Crystal record: Gd2GaAlO6 (R3)

Gd2GaAlO6 was modelled from Sc2GaAlO6 (R3; itself made from Ga2O3 by substitution) by replacing Sc by Gd.

Method
The geometry is from PBEsol (VASP, 520 eV cutoff) under symmetry constraints. Single-point runs followed with the hybrid HSE06 (VASP). Values from the machine-learned potential MACE-MPA-0 follow a separate relaxation.

Computing times, on virtual CPUs of a shared server
Method | k-points | One run
PBEsol (VASP) | 6×6×6 | 6.5 min on 12 CPUs
r2SCAN (VASP) | 6×6×6 | 44 min on 4 CPUs
HSE06 (VASP) | 3×3×3 | 28 min on 12 CPUs
MACE-MPA-0 | n/a | under 1 s on 1 CPU
One run is the wall time to compute the 10-atom cell from scratch, at fixed geometry with those k-points, plus any analysis of its bands, orbitals and charges, which differs between methods.

PBEsol: Without U the 4f levels lie too near the Fermi level. HSE06: An open 4f shell can settle in one of several states. Bulk Gd2GaAlO6 was computed with parallel spins. At its relaxed geometry under PBEsol, one antiparallel start ends within 15 meV per magnetic atom, so the true order is left open.

Structure
The crystal is trigonal, R3 (No. 146, hexagonal axes), with a = 5.313 Å, c = 14.505 Å. Its sites are O 9b (0.3599, 0.2968, 0.0918), 9b (0.3274, 0.0552, 0.2439); Al 3a (0, 0, 0.8446); Gd 3a (0, 0, 0.6286), 3a (0, 0, 0.3666); Ga 3a (0, 0, 0.1529).

Properties
Property | Method and value
Band gap (eV) | PBEsol gives 3.18, HSE06 gives 5.68
Formation energy (eV/atom) | PBEsol gives −2.948, MACE-MPA-0 gives −3.002
Spin moment per atom (μB) | PBEsol gives 1.40, HSE06 gives 1.40
Volume per atom (Å³) | PBEsol gives 11.82, MACE-MPA-0 gives 12.15
Bulk modulus (GPa) | MACE-MPA-0 gives 158

In PBEsol the valence edge is mainly O p; the conduction edge is mainly Gd f.

Stability
At 0 K, MACE-MPA-0 finds no imaginary vibration in a supercell of 80 atoms.